Relaxed structures: Y2Si2O7

In Y2Si2O7, every O atom was replaced by S or Se. Each began in the structure of Y2Si2O7, and the atoms and the lattice relaxed within its symmetry.

Y2Si2S7 (C2/m), unstable to distortion according to a learned potential, relaxed in BEEF-vdW (VASP):
{"group": "C2/m", "cell": {"a": 8.747, "b": 10.867, "c": 5.876, "beta": 102.06}, "sites": [["S", "2c", 0, 0, 0.5], ["S", "4i", 0.1061, 0.5, 0.2729], ["S", "8j", 0.2471, 0.1644, 0.2241], ["Si", "4i", 0.2249, 0, 0.4111], ["Y", "4g", 0, 0.3029, 0]]}

Y2Si2Se7 (C2/m), unstable to distortion according to a learned potential, relaxed in LDA (VASP):
{"group": "C2/m", "cell": {"a": 9.187, "b": 10.752, "c": 6.029, "beta": 100.77}, "sites": [["Se", "2c", 0, 0, 0.5], ["Se", "4i", 0.094, 0.5, 0.2569], ["Se", "8j", 0.2416, 0.3214, 0.7667], ["Si", "4i", 0.2358, 0, 0.4225], ["Y", "4g", 0, 0.2892, 0]]}

Y2Si2Se7 (C2/m), unstable to distortion according to a learned potential, relaxed in BEEF-vdW (VASP):
{"group": "C2/m", "cell": {"a": 9.334, "b": 11.336, "c": 6.194, "beta": 102.14}, "sites": [["Se", "2c", 0, 0, 0.5], ["Se", "4i", 0.0992, 0.5, 0.2678], ["Se", "8j", 0.2483, 0.3284, 0.7742], ["Si", "4i", 0.2279, 0, 0.4114], ["Y", "4g", 0, 0.2998, 0]]}
